Relaxed structures from a DFT study of H on O's site in HfO2 (P42/nmc)

They can include metastable forms and reference structures, such as a clean host or a free molecule. Learned potentials proposed many of the starting structures, and made any amorphous part.

A periodic cell (HHf48O95, charge +3), relaxed in r2SCAN:
144
Lattice="0 -7.1528 10.4038 7.1528 -10.7293 0 7.1528 10.7293 0" pbc="T T T"
O 8.026 -2.666 0.198
O 4.242 0.809 0.21
O 11.682 0.885 0.224
O 4.622 -6.367 0.278
O 7.954 -6.077 0.259
O 11.793 -2.622 0.295
O 4.068 -2.549 0.3
O 8.014 0.855 0.264
O 4.326 4.391 0.284
O 7.984 4.367 0.264
O 8.045 7.891 0.309
Hf 4.432 -4.484 1.245
Hf 11.624 -4.492 1.279
Hf 8.033 -4.361 1.334
Hf 8.063 -0.914 1.303
Hf 11.587 -0.873 1.301
Hf 4.464 2.615 1.278
Hf 8.034 2.615 1.345
Hf 11.575 2.637 1.329
Hf 8.017 6.113 1.308
Hf 8.018 -7.802 1.353
Hf 4.536 -0.895 1.374
Hf 0.821 -1.133 1.462
O 6.204 -7.976 2.329
O 9.843 -8.038 2.31
O 6.242 -4.474 2.29
O 9.809 -4.521 2.291
O 2.63 -4.423 2.309
O 2.68 -0.901 2.268
O 6.304 -0.903 2.339
O 9.831 -0.901 2.312
O 6.23 2.636 2.3
O 9.817 2.671 2.341
O 6.271 6.27 2.335
O 13.319 -0.944 2.379
O 7.992 -9.85 2.596
O 4.401 -6.193 2.847
O 8.052 -2.692 2.845
O 8.033 -6.308 2.854
O 11.577 -2.759 2.884
O 4.495 -2.672 2.854
O 0.861 -2.604 2.936
O 4.471 0.856 2.851
O 8.047 0.903 2.9
O 11.601 0.908 2.865
O 8.029 4.444 2.896
O 4.492 4.495 2.859
Hf 6.254 -9.853 3.85
Hf 2.625 0.873 3.787
Hf 6.185 -6.275 3.858
Hf 9.865 -6.271 3.876
Hf 2.66 -6.243 3.937
Hf 2.71 -2.699 3.89
Hf 6.261 -2.682 3.903
Hf 9.827 -2.683 3.912
Hf 13.335 -2.693 3.932
Hf 6.254 0.911 3.931
Hf 9.824 0.907 3.946
Hf 6.237 4.487 3.919
O 6.244 -11.617 4.924
O 6.253 -8.068 4.884
O 9.82 -8.088 4.863
O 2.729 -4.459 4.922
O 6.234 -4.479 4.89
O 9.837 -4.474 4.904
O 2.648 -0.887 4.862
O 6.294 -0.895 4.926
O 9.785 -0.899 4.919
O 6.236 2.7 4.913
O 13.363 -4.479 4.959
O 9.823 2.693 4.953
O 8.033 -9.85 5.322
O 4.494 -6.272 5.433
O 8.055 -6.267 5.442
O 11.571 -6.269 5.445
O 4.448 -9.841 5.469
O 0.886 -2.71 5.502
O 8.033 -2.697 5.453
O 11.607 -2.66 5.481
O 4.483 -2.649 5.454
O 4.494 0.878 5.458
O 8.031 0.924 5.524
O 8.053 4.502 5.54
Hf 8.073 -11.628 6.43
Hf 8.066 -8.075 6.393
Hf 4.529 -4.46 6.441
Hf 8.058 -4.493 6.445
Hf 4.494 -8.054 6.471
Hf 11.62 -8.069 6.457
Hf 11.597 -4.48 6.461
Hf 4.505 -0.884 6.501
Hf 8.037 -0.917 6.467
Hf 11.652 -0.883 6.529
Hf 0.868 -4.448 6.572
Hf 8.07 2.698 6.555
O 6.305 -11.625 7.512
O 9.847 -11.626 7.487
O 6.301 -8.069 7.491
O 9.817 -8.043 7.475
O 2.733 -4.501 7.511
O 6.309 -4.351 7.474
O 9.812 -4.397 7.503
O 6.28 -0.797 7.534
O 9.815 -0.748 7.521
O 6.222 2.801 7.506
O 2.75 -7.921 7.554
O 13.351 -4.451 7.561
O 8.081 -9.845 7.971
O 4.603 -6.183 7.989
O 11.533 -6.205 8.017
O 8.058 -13.458 8.102
O 4.485 -9.823 8.08
O 8.046 -6.223 8.05
O 4.472 -2.663 8.076
O 8.064 -2.577 8.075
O 11.616 -2.607 8.084
O 4.491 0.95 8.081
O 0.884 -6.204 8.19
O 8.047 1.088 8.16
Hf 2.813 -6.118 8.931
Hf 6.319 -9.826 8.994
Hf 9.842 -9.821 9.021
Hf 13.3 -6.248 8.995
Hf 6.263 -13.412 9.141
Hf 2.697 -9.991 9.092
Hf 6.31 -6.32 9.082
Hf 9.805 -6.288 9.077
Hf 6.272 -2.751 9.068
Hf 9.836 -2.784 9.06
Hf 2.699 -2.642 9.114
Hf 6.258 0.858 9.159
H 1.211 -7.876 9.51
O 9.938 -11.555 10.091
O 6.032 -11.516 10.081
O 6.164 -8.082 10.128
O 9.865 -8.061 10.105
O 2.007 -7.758 10.073
O 2.392 -4.507 10.13
O 6.134 -4.549 10.093
O 9.848 -4.518 10.134
O 6.177 -0.976 10.117
O 9.897 -1.035 10.108
O 6.583 -15.335 10.153
O 6.53 2.802 10.16

A periodic cell (HHf48O95, charge +2, atomic moments summing to 0.7 μB), relaxed in r2SCAN:
144
Lattice="0 -7.1528 10.4038 7.1528 -10.7293 0 7.1528 10.7293 0" pbc="T T T"
O 4.125 0.786 0.15
O 8.037 -2.67 0.22
O 8.127 0.837 0.248
O 4.594 -6.347 0.294
O 7.931 -6.079 0.29
O 11.792 -2.658 0.324
O 4.066 -2.528 0.326
O 11.682 0.868 0.256
O 4.304 4.336 0.324
O 8.012 4.354 0.289
O 8.013 7.884 0.334
Hf 11.626 -4.555 1.306
Hf 4.43 -4.436 1.264
Hf 8.025 -0.906 1.331
Hf 11.571 -0.904 1.317
Hf 4.549 2.509 1.295
Hf 11.56 2.636 1.331
Hf 8.026 6.095 1.329
Hf 8.031 -7.816 1.368
Hf 8.044 -4.358 1.355
Hf 4.588 -0.839 1.388
Hf 7.988 2.583 1.351
Hf 0.832 -1.131 1.47
O 9.873 -8.055 2.305
O 6.197 -7.992 2.342
O 6.243 -4.496 2.296
O 9.811 -4.511 2.31
O 2.635 -4.407 2.325
O 2.696 -0.867 2.261
O 9.807 -0.892 2.318
O 9.79 2.647 2.332
O 6.318 -1.012 2.431
O 13.325 -0.929 2.378
O 6.249 2.796 2.392
O 6.28 6.297 2.353
O 7.99 -9.84 2.607
O 8.041 -6.329 2.875
O 4.395 -6.218 2.862
O 4.494 -2.705 2.872
O 8.06 -2.732 2.879
O 11.574 -2.722 2.907
O 4.499 0.864 2.876
O 8.011 0.894 2.898
O 11.59 0.902 2.885
O 8.054 4.501 2.925
O 4.49 4.585 2.911
O 0.875 -2.578 2.96
Hf 2.615 0.87 3.781
Hf 6.242 -9.857 3.853
Hf 6.181 -6.291 3.861
Hf 9.873 -6.284 3.892
Hf 2.722 -2.706 3.905
Hf 6.264 -2.688 3.926
Hf 9.828 -2.695 3.933
Hf 13.339 -2.699 3.94
Hf 9.814 0.904 3.943
Hf 6.252 4.475 3.937
Hf 2.668 -6.246 3.955
Hf 6.264 0.892 3.995
O 6.238 -11.62 4.928
O 6.248 -8.076 4.907
O 9.835 -8.102 4.876
O 2.751 -4.463 4.936
O 6.238 -4.509 4.903
O 9.837 -4.49 4.922
O 2.658 -0.887 4.866
O 9.774 -0.9 4.927
O 9.804 2.684 4.948
O 13.358 -4.467 4.986
O 6.303 -0.909 4.974
O 6.269 2.692 4.959
O 8.036 -9.854 5.331
O 4.488 -6.286 5.447
O 4.438 -9.841 5.481
O 8.061 -6.285 5.468
O 11.583 -6.283 5.471
O 0.893 -2.713 5.521
O 4.496 -2.652 5.477
O 8.036 -2.709 5.485
O 11.588 -2.663 5.501
O 4.517 0.871 5.491
O 8.026 0.914 5.539
O 8.048 4.512 5.559
Hf 8.074 -11.632 6.444
Hf 8.053 -8.09 6.414
Hf 4.497 -8.064 6.492
Hf 11.608 -8.075 6.485
Hf 4.527 -4.476 6.451
Hf 8.047 -4.516 6.472
Hf 11.582 -4.491 6.476
Hf 4.506 -0.897 6.536
Hf 8.044 -0.93 6.496
Hf 11.639 -0.889 6.538
Hf 0.842 -4.447 6.596
Hf 8.04 2.698 6.563
O 6.297 -11.579 7.506
O 9.842 -11.608 7.494
O 6.299 -8.083 7.52
O 9.802 -8.014 7.49
O 2.741 -7.888 7.54
O 2.725 -4.487 7.525
O 9.802 -4.378 7.516
O 6.3 -4.272 7.473
O 9.82 -0.712 7.529
O 6.205 2.809 7.53
O 13.333 -4.428 7.585
O 6.283 -0.798 7.572
O 8.091 -9.841 7.99
O 4.62 -6.155 7.999
O 11.524 -6.188 8.037
O 8.045 -13.429 8.123
O 4.474 -9.786 8.103
O 8.004 -6.185 8.086
O 4.457 -2.633 8.114
O 11.613 -2.576 8.104
O 8.081 -2.535 8.111
O 4.485 0.951 8.109
O 0.851 -6.196 8.191
O 8.038 1.107 8.185
Hf 2.792 -6.132 8.917
Hf 6.321 -9.836 8.99
Hf 13.274 -6.251 9.02
Hf 2.696 -9.966 9.124
Hf 9.844 -9.849 9.055
Hf 9.779 -6.306 9.098
Hf 9.849 -2.781 9.096
Hf 6.279 -2.741 9.067
Hf 6.252 -13.42 9.174
Hf 6.282 -6.337 9.177
Hf 2.688 -2.685 9.153
Hf 6.253 0.842 9.197
H 1.171 -7.915 9.499
O 1.979 -7.8 10.044
O 9.924 -11.587 10.113
O 6.019 -11.508 10.088
O 9.908 -8.089 10.108
O 2.287 -4.529 10.115
O 6.176 -4.531 10.128
O 9.892 -4.519 10.127
O 6.171 -1.002 10.148
O 9.885 -1.014 10.128
O 6.533 -15.325 10.176
O 6.178 -8.122 10.178
O 13.669 -7.937 10.167

A periodic cell (HHf48O95, charge -5), relaxed in r2SCAN:
144
Lattice="0 -7.1528 10.4038 7.1528 -10.7293 0 7.1528 10.7293 0" pbc="T T T"
O 8.06 8.13 0.242
O 8.057 -6.387 0.273
O 4.415 -6.228 0.324
O 8.175 -2.82 0.321
O 11.543 -2.748 0.325
O 8.169 4.601 0.275
O 4.822 -2.621 0.409
O 4.876 0.887 0.387
O 8.248 0.887 0.372
O 11.328 0.886 0.431
O 4.784 4.389 0.38
H 6.888 -9.865 0.773
Hf 8.08 -8.35 1.04
Hf 0.935 -0.647 1.049
Hf 8.066 -0.946 1.225
Hf 8.069 2.729 1.216
Hf 8.027 -4.607 1.312
Hf 11.615 -4.549 1.271
Hf 4.475 -4.425 1.265
Hf 11.652 -0.929 1.323
Hf 11.672 2.685 1.322
Hf 8.032 6.354 1.324
Hf 4.391 -0.859 1.371
Hf 4.379 2.622 1.365
O 6.308 -7.993 2.346
O 2.718 -4.47 2.281
O 9.847 -4.464 2.29
O 6.24 -4.42 2.298
O 13.452 -1.013 2.314
O 9.828 -0.9 2.327
O 6.286 -0.833 2.284
O 6.269 2.688 2.274
O 9.853 2.738 2.308
O 6.224 6.208 2.284
O 9.741 -7.977 2.364
O 2.603 -1.007 2.358
O 8.043 -9.866 2.822
O 8.048 4.49 2.798
O 4.49 -6.248 2.914
O 4.463 -2.652 2.947
O 8.037 -2.688 2.9
O 11.614 -2.693 2.921
O 4.415 0.889 2.911
O 8.071 0.936 2.923
O 11.664 0.882 2.941
O 4.434 4.435 2.917
O 8.028 -6.033 2.98
O 0.88 -2.934 2.969
Hf 2.664 -6.323 3.833
Hf 6.273 4.415 3.82
Hf 6.297 -9.821 3.883
Hf 6.255 -6.317 3.904
Hf 9.8 -6.302 3.905
Hf 6.263 -2.764 3.894
Hf 2.651 -2.697 3.912
Hf 9.817 -2.739 3.875
Hf 13.406 -2.662 3.891
Hf 6.285 0.817 3.859
Hf 9.837 0.827 3.902
Hf 2.62 0.879 3.896
O 6.31 -11.604 4.901
O 6.265 -8.073 4.932
O 9.927 -8.08 4.919
O 2.625 -4.537 4.902
O 6.269 -4.519 4.913
O 9.909 -4.501 4.906
O 13.476 -4.522 4.877
O 6.269 -0.963 4.884
O 9.899 -0.962 4.904
O 2.71 -0.896 4.914
O 6.277 2.626 4.874
O 9.841 2.641 4.901
O 8.035 4.379 5.286
O 8.092 -9.802 5.463
O 4.438 -6.293 5.524
O 8.109 -6.303 5.523
O 11.702 -6.293 5.522
O 4.418 -2.752 5.539
O 0.913 -2.661 5.521
O 8.076 -2.746 5.486
O 11.736 -2.72 5.529
O 4.533 0.847 5.52
O 8.061 0.813 5.464
O 4.443 -9.851 5.551
Hf 0.851 -4.585 6.335
Hf 7.983 2.661 6.42
Hf 7.997 -11.61 6.533
Hf 11.616 -8.087 6.505
Hf 8.051 -4.515 6.549
Hf 7.994 -0.96 6.52
Hf 4.42 -0.943 6.501
Hf 11.585 -0.942 6.506
Hf 4.408 -8.074 6.567
Hf 8.05 -8.056 6.587
Hf 4.399 -4.538 6.582
Hf 11.644 -4.542 6.55
O 9.821 -11.568 7.499
O 6.195 -11.391 7.463
O 2.573 -8.136 7.508
O 6.229 -7.999 7.495
O 9.87 -8 7.504
O 6.228 -4.479 7.482
O 2.552 -4.362 7.507
O 9.857 -4.417 7.487
O 13.465 -4.334 7.508
O 6.196 -1.072 7.468
O 9.811 -0.888 7.493
O 6.257 2.61 7.513
O 0.848 -6.267 7.701
O 7.932 0.726 8.019
O 7.951 -13.122 8.11
O 8.065 -9.789 8.101
O 4.392 -6.231 8.122
O 8.071 -6.239 8.107
O 11.678 -6.179 8.129
O 8.054 -2.675 8.088
O 11.636 -2.582 8.122
O 4.468 0.856 8.114
O 4.409 -9.711 8.201
O 4.4 -2.747 8.171
Hf 6.243 -13.513 9.133
Hf 6.219 -9.868 9.125
Hf 2.512 -9.704 9.056
Hf 6.212 -6.263 9.094
Hf 13.657 -6.274 9.136
Hf 2.523 -2.836 9.066
Hf 6.22 -2.66 9.112
Hf 9.824 -2.591 9.14
Hf 6.23 0.977 9.124
Hf 9.831 -9.962 9.163
Hf 2.37 -6.283 9.189
Hf 9.891 -6.274 9.177
O 6.599 -8.06 10.005
O 6.598 -4.464 9.998
O 5.986 -15.239 10.145
O 9.941 -11.802 10.107
O 6.306 -11.693 10.097
O 9.807 -8.134 10.07
O 13.104 -8.036 10.127
O 9.791 -4.401 10.059
O 6.291 -0.836 10.085
O 9.97 -0.737 10.092
O 2.987 -8.065 10.174
O 2.962 -4.49 10.178

A periodic cell (HHf48O95, charge -4, atomic moments summing to 0.7 μB), relaxed in r2SCAN:
144
Lattice="0 -7.1528 10.4038 7.1528 -10.7293 0 7.1528 10.7293 0" pbc="T T T"
O 8.068 -6.338 0.242
O 8.093 8.162 0.241
O 4.408 -6.193 0.311
O 8.161 -2.777 0.302
O 11.622 -2.728 0.281
O 4.71 -2.603 0.338
O 4.832 0.907 0.349
O 8.268 0.895 0.347
O 11.45 0.89 0.343
O 8.191 4.58 0.279
O 4.786 4.421 0.361
H 6.879 -9.824 0.769
Hf 8.073 -8.307 1.027
Hf 0.935 -0.622 1.09
Hf 8.067 -0.915 1.236
Hf 8.066 2.735 1.21
Hf 8.039 -4.574 1.294
Hf 11.631 -4.522 1.265
Hf 4.463 -4.402 1.263
Hf 11.68 -0.917 1.279
Hf 4.387 -0.834 1.326
Hf 11.662 2.707 1.298
Hf 8.042 6.38 1.283
Hf 4.376 2.652 1.352
O 6.304 -7.962 2.322
O 9.743 -7.936 2.34
O 2.712 -4.456 2.279
O 6.239 -4.395 2.271
O 9.856 -4.433 2.269
O 2.614 -0.97 2.335
O 13.46 -0.993 2.291
O 9.869 -0.901 2.289
O 6.257 -0.839 2.259
O 6.275 2.676 2.251
O 9.848 2.699 2.3
O 6.243 6.215 2.266
O 8.049 -9.841 2.808
O 8.055 4.469 2.815
O 4.476 -6.244 2.898
O 0.887 -2.911 2.943
O 8.043 -2.65 2.889
O 11.634 -2.693 2.888
O 4.457 -2.648 2.915
O 4.41 0.911 2.884
O 8.069 0.87 2.895
O 11.672 0.901 2.894
O 4.444 4.451 2.89
O 8.03 -6.001 2.955
Hf 2.666 -6.304 3.845
Hf 9.839 -2.707 3.848
Hf 6.28 0.831 3.836
Hf 6.274 4.433 3.815
Hf 6.296 -9.797 3.862
Hf 6.258 -6.292 3.871
Hf 9.803 -6.276 3.882
Hf 2.656 -2.705 3.893
Hf 6.259 -2.739 3.872
Hf 13.419 -2.659 3.878
Hf 2.634 0.886 3.9
Hf 9.853 0.856 3.865
O 6.28 2.637 4.838
O 6.316 -11.585 4.873
O 9.877 -8.052 4.903
O 6.305 -8.044 4.906
O 2.64 -4.522 4.903
O 6.239 -4.495 4.894
O 9.93 -4.468 4.883
O 13.444 -4.508 4.869
O 2.666 -0.902 4.898
O 6.232 -0.942 4.872
O 9.904 -0.93 4.878
O 9.806 2.65 4.887
O 8.021 4.418 5.338
O 4.454 -9.818 5.505
O 8.087 -9.8 5.454
O 4.426 -6.291 5.504
O 8.102 -6.26 5.504
O 11.677 -6.286 5.486
O 0.878 -2.681 5.493
O 4.397 -2.728 5.521
O 8.059 -2.717 5.476
O 11.725 -2.686 5.506
O 8.033 0.817 5.453
O 4.456 0.865 5.479
Hf 0.812 -4.554 6.381
Hf 7.963 2.655 6.407
Hf 7.982 -11.616 6.486
Hf 11.584 -8.065 6.48
Hf 8.027 -8.033 6.539
Hf 4.38 -4.52 6.546
Hf 8.024 -4.489 6.536
Hf 11.609 -4.516 6.495
Hf 4.397 -0.92 6.481
Hf 7.981 -0.941 6.505
Hf 11.566 -0.905 6.484
Hf 4.379 -8.056 6.552
O 6.214 2.523 7.444
O 9.788 -11.616 7.486
O 6.191 -11.437 7.457
O 2.567 -8.127 7.491
O 6.21 -7.997 7.479
O 9.838 -7.999 7.493
O 6.209 -4.471 7.465
O 2.535 -4.404 7.513
O 9.838 -4.421 7.473
O 13.415 -4.362 7.506
O 6.184 -0.991 7.467
O 9.794 -0.866 7.476
O 0.782 -6.337 7.795
O 7.962 0.791 8.049
O 7.931 -13.188 8.054
O 8.044 -9.791 8.075
O 4.414 -9.737 8.139
O 4.381 -6.222 8.1
O 8.051 -6.232 8.091
O 11.663 -6.207 8.082
O 4.394 -2.738 8.14
O 8.03 -2.663 8.075
O 11.601 -2.573 8.095
O 4.412 0.832 8.081
Hf 2.512 -2.782 9.04
Hf 6.206 -13.432 9.094
Hf 9.796 -9.93 9.133
Hf 6.217 -9.836 9.094
Hf 2.559 -9.735 9.055
Hf 6.194 -6.252 9.071
Hf 9.869 -6.271 9.142
Hf 6.203 -2.668 9.098
Hf 9.801 -2.606 9.129
Hf 6.186 0.931 9.066
Hf 2.382 -6.196 9.157
Hf 13.542 -6.188 9.165
O 6.554 -8.044 10.009
O 6.589 -4.461 9.985
O 5.996 -15.15 10.132
O 9.938 -11.755 10.093
O 6.296 -11.645 10.081
O 9.843 -8.119 10.06
O 2.884 -8.013 10.122
O 13.25 -8.039 10.066
O 9.845 -4.412 10.053
O 6.344 -0.845 10.065
O 9.931 -0.757 10.081
O 2.966 -4.438 10.155

A periodic cell (HHf20O39, charge -3), relaxed in r2SCAN:
60
Lattice="3.5764 7.1528 -5.2019 3.5764 7.1528 5.2019 7.1528 -3.5764 -5.2019" pbc="T T T"
O 9.897 2.49 -8.161
O 8.097 4.264 -7.477
Hf 9.889 4.477 -6.578
Hf 6.243 4.445 -6.504
H 8.002 -1.469 -6.07
O 9.955 2.686 -5.582
O 13.486 9.839 -5.587
O 6.234 2.613 -5.513
O 6.219 6.241 -5.549
O 9.918 6.209 -5.493
O 8.073 0.844 -5.036
O 11.63 8.095 -4.95
O 8.028 4.415 -4.894
O 4.525 4.479 -4.89
O 8.17 7.952 -4.813
Hf 8.04 -1.193 -4.143
Hf 4.481 6.49 -4.11
Hf 11.6 6.343 -3.989
Hf 8.002 2.554 -3.882
Hf 4.39 2.776 -3.869
Hf 8.001 9.811 -3.876
Hf 11.667 9.875 -3.912
Hf 8.01 6.169 -3.848
O 9.853 2.315 -3.083
O 6.19 2.51 -2.956
O 6.261 -0.958 -2.856
O 2.568 2.544 -2.864
O 6.234 6.028 -2.936
O 9.87 6.173 -2.858
O 9.869 9.694 -2.936
O 6.196 9.761 -2.853
O 4.496 7.932 -2.414
O 11.653 7.987 -2.396
O 7.976 0.969 -2.297
O 8.089 4.296 -2.286
O 4.384 0.699 -2.222
O 4.456 4.152 -2.205
O 8.029 7.956 -2.236
O 8.05 11.342 -2.243
Hf 9.919 8.062 -1.37
Hf 6.203 11.647 -1.408
Hf 6.189 0.874 -1.31
Hf 2.681 4.473 -1.315
Hf 6.268 4.465 -1.292
Hf 6.26 8.13 -1.26
Hf 2.532 0.959 -1.222
Hf 9.91 4.594 -1.17
O 6.184 6.274 -0.367
O 6.261 2.65 -0.339
O 6.182 9.918 -0.274
O 2.909 2.718 -0.226
O 9.545 6.418 -0.228
O 4.586 4.443 0.35
O 7.97 4.482 0.302
O 4.517 8.077 0.271
O 7.756 8.11 0.408
Hf 4.507 6.264 1.239
Hf 8.056 6.327 1.333
O 6.266 5.918 2.234
O 4.425 7.609 2.91

A periodic cell (HHf20O39, charge -3), relaxed in r2SCAN:
60
Lattice="3.5764 7.1528 -5.2019 3.5764 7.1528 5.2019 7.1528 -3.5764 -5.2019" pbc="T T T"
O 9.934 2.633 -8.087
O 8.161 4.457 -7.521
Hf 9.968 4.529 -6.559
Hf 6.312 4.453 -6.527
O 5.985 6.265 -5.679
O 6.103 2.631 -5.518
O 9.786 2.78 -5.517
O 13.44 9.89 -5.526
O 9.818 6.234 -5.414
O 8.035 0.887 -4.952
O 4.359 4.491 -4.868
O 7.878 4.477 -4.913
O 11.503 8.138 -4.86
O 8.077 7.977 -4.797
H 5.618 8.042 -4.433
Hf 8.078 -1.15 -4.143
Hf 4.484 6.481 -4.067
Hf 4.457 2.762 -3.865
Hf 11.663 6.355 -3.927
Hf 8.049 9.872 -3.885
Hf 11.744 9.929 -3.896
Hf 8.113 2.627 -3.845
Hf 8.13 6.197 -3.817
O 9.929 2.41 -3.01
O 6.287 6.055 -3.024
O 2.627 2.572 -2.85
O 6.261 2.683 -2.941
O 9.941 9.8 -2.913
O 6.382 -0.825 -2.776
O 9.935 6.291 -2.786
O 6.249 9.837 -2.839
O 4.54 7.986 -2.397
O 8.177 4.415 -2.339
O 11.751 8.086 -2.341
O 8.108 11.402 -2.258
O 4.458 0.796 -2.226
O 8.03 1.14 -2.194
O 4.467 4.246 -2.228
O 8.084 7.994 -2.201
Hf 6.339 4.487 -1.388
Hf 6.31 11.68 -1.377
Hf 10.003 8.066 -1.341
Hf 6.306 8.16 -1.255
Hf 6.246 0.913 -1.244
Hf 2.554 1 -1.242
Hf 2.77 4.526 -1.225
Hf 10.006 4.638 -1.13
O 6.005 6.276 -0.487
O 6.099 2.73 -0.332
O 6.11 9.944 -0.269
O 2.853 2.736 -0.217
O 9.594 6.432 -0.165
O 4.452 8.131 0.24
O 7.914 4.524 0.264
O 4.365 4.516 0.359
O 7.676 8.071 0.448
Hf 4.561 6.333 1.226
Hf 8.174 6.31 1.411
O 6.3 6.004 2.173
O 4.455 7.781 2.818

A periodic cell (HHf20O39, charge -2, atomic moments summing to 0.7 μB), relaxed in r2SCAN:
60
Lattice="3.5764 7.1528 -5.2019 3.5764 7.1528 5.2019 7.1528 -3.5764 -5.2019" pbc="T T T"
H 10.485 4.479 -9.521
O 9.864 2.572 -8.087
O 8.106 4.469 -7.52
Hf 6.278 4.464 -6.51
Hf 9.874 4.464 -6.51
O 6.321 2.683 -5.528
O 9.879 2.679 -5.516
O 9.963 6.247 -5.537
O 6.299 6.25 -5.496
O 13.439 9.842 -5.532
O 8.097 0.845 -4.928
O 4.513 4.503 -4.908
O 8.091 4.471 -4.916
O 8.165 8.008 -4.914
O 11.702 8.046 -4.89
Hf 8.094 -1.198 -4.109
Hf 4.484 6.553 -4.097
Hf 8.077 2.606 -3.901
Hf 4.446 2.754 -3.87
Hf 7.967 6.224 -3.884
Hf 11.583 6.254 -3.925
Hf 8.019 9.799 -3.921
Hf 11.66 9.849 -3.917
O 6.271 2.68 -2.953
O 6.325 -0.784 -2.891
O 2.634 2.666 -2.912
O 9.888 2.759 -2.943
O 6.206 6.18 -2.875
O 9.804 6.242 -2.926
O 6.246 9.925 -2.882
O 9.841 9.851 -2.913
O 4.498 8.047 -2.351
O 4.483 0.911 -2.31
O 8.038 4.474 -2.306
O 11.588 8.02 -2.32
O 8.022 8.05 -2.329
O 8.075 11.672 -2.299
O 8.092 1.138 -2.245
O 4.46 4.233 -2.224
Hf 2.638 0.9 -1.289
Hf 6.277 0.892 -1.344
Hf 2.66 4.484 -1.333
Hf 6.25 4.457 -1.308
Hf 9.852 4.465 -1.328
Hf 6.255 8.039 -1.296
Hf 9.828 8.065 -1.304
Hf 6.276 11.596 -1.308
O 2.755 2.676 -0.291
O 6.314 2.672 -0.312
O 6.245 6.265 -0.304
O 9.838 6.273 -0.332
O 6.3 9.824 -0.298
O 4.509 4.461 0.326
O 8.025 4.494 0.293
O 4.513 8.039 0.255
O 8.081 8.062 0.283
Hf 4.527 6.251 1.289
Hf 8.135 6.297 1.316
O 6.31 6.249 2.305
O 4.48 8.049 2.85

A periodic cell (HHf20O39, charge +3), relaxed in r2SCAN:
60
Lattice="3.5764 7.1528 -5.2019 3.5764 7.1528 5.2019 7.1528 -3.5764 -5.2019" pbc="T T T"
O 9.745 2.599 -8
O 8.014 4.54 -7.53
H 8.105 -1.575 -6.557
Hf 9.854 4.503 -6.498
Hf 6.234 4.466 -6.425
O 6.247 2.649 -5.468
O 9.863 2.692 -5.469
O 9.946 6.295 -5.451
O 6.024 6.332 -5.409
O 13.694 9.947 -5.398
O 7.999 4.547 -4.97
O 8.004 8.042 -4.979
O 8.08 0.99 -4.913
O 4.456 4.35 -4.925
O 11.784 8.098 -4.921
Hf 4.493 2.521 -3.943
Hf 8.062 2.787 -3.904
Hf 8.015 6.289 -3.856
Hf 11.643 6.285 -3.904
Hf 11.599 9.858 -3.87
Hf 8.091 -0.682 -3.783
Hf 4.42 6.038 -3.764
Hf 8.089 9.753 -3.794
O 2.753 2.602 -2.852
O 6.257 2.658 -2.864
O 9.887 2.876 -2.862
O 9.772 6.18 -2.857
O 6.291 -0.891 -2.817
O 6.249 6.25 -2.831
O 9.865 9.801 -2.813
O 6.303 9.855 -2.797
O 4.451 8 -2.482
O 4.596 0.844 -2.379
O 7.928 4.44 -2.375
O 8.085 11.663 -2.359
O 8.139 0.917 -2.33
O 4.426 4.505 -2.334
O 11.585 7.866 -2.309
O 8.044 8.02 -2.332
Hf 2.889 0.824 -1.338
Hf 6.351 0.9 -1.299
Hf 2.606 4.419 -1.255
Hf 6.187 4.392 -1.31
Hf 9.634 4.424 -1.331
Hf 6.212 7.956 -1.305
Hf 9.832 7.959 -1.25
Hf 6.361 11.576 -1.205
O 6.119 6.15 -0.262
O 6.274 9.755 -0.259
O 2.312 2.491 -0.218
O 6.29 2.651 -0.218
O 10.096 6.124 -0.198
O 4.296 4.292 0.242
O 8.083 4.461 0.235
O 8.093 7.889 0.224
O 4.478 8.021 0.332
Hf 4.439 6.119 1.193
Hf 8.051 6.201 1.393
O 6.207 6.428 2.334
O 4.468 8.341 3.278

A periodic cell (HHf20O39, charge -5), relaxed in r2SCAN:
60
Lattice="3.5764 7.1528 -5.2019 3.5764 7.1528 5.2019 7.1528 -3.5764 -5.2019" pbc="T T T"
O 10.004 2.656 -8.089
O 8.195 4.477 -7.513
Hf 10.076 4.451 -6.696
Hf 6.356 4.407 -6.476
O 6.572 6.228 -5.554
O 6.054 2.551 -5.523
O 9.992 2.757 -5.536
O 9.752 6.081 -5.469
O 13.224 9.82 -5.468
O 4.563 4.558 -4.953
O 8.155 0.89 -4.943
O 7.902 4.241 -4.874
O 11.367 8.059 -4.778
O 8.364 7.98 -4.693
Hf 8.152 -1.145 -4.169
Hf 4.576 6.536 -4.194
Hf 8.087 6.094 -3.965
Hf 4.508 2.792 -3.893
Hf 11.675 6.29 -3.855
Hf 8.128 9.831 -3.865
Hf 11.793 9.897 -3.898
Hf 4.615 -0.829 -3.739
Hf 8.168 2.552 -3.747
O 10.042 2.454 -2.956
O 6.293 2.582 -2.953
O 6.336 6.004 -3.009
O 10.003 9.801 -2.893
O 6.452 -0.828 -2.792
O 2.697 2.666 -2.833
O 9.893 6.348 -2.808
O 6.275 9.883 -2.834
O 4.665 8.003 -2.513
O 8.221 4.356 -2.322
O 11.809 8.118 -2.316
O 8.19 11.332 -2.26
O 4.486 0.721 -2.167
O 4.549 4.221 -2.241
O 8.105 8.124 -2.151
O 8.107 1.116 -2.122
Hf 6.406 4.508 -1.364
Hf 10.027 8.014 -1.371
Hf 6.428 11.715 -1.391
Hf 2.475 0.882 -1.294
Hf 6.341 8.25 -1.255
Hf 6.257 0.855 -1.17
Hf 2.845 4.425 -1.224
Hf 10.1 4.557 -1.165
O 6.047 6.311 -0.504
O 6.147 2.739 -0.357
O 2.961 2.638 -0.221
O 9.601 6.424 -0.157
O 6.253 10.035 -0.219
H 0.979 0.906 -0.111
O 4.567 8.207 0.058
O 7.851 4.556 0.339
O 4.427 4.502 0.374
O 7.644 8.069 0.52
Hf 4.596 6.398 1.096
O 6.247 6.092 2.248
O 4.444 8.015 2.502
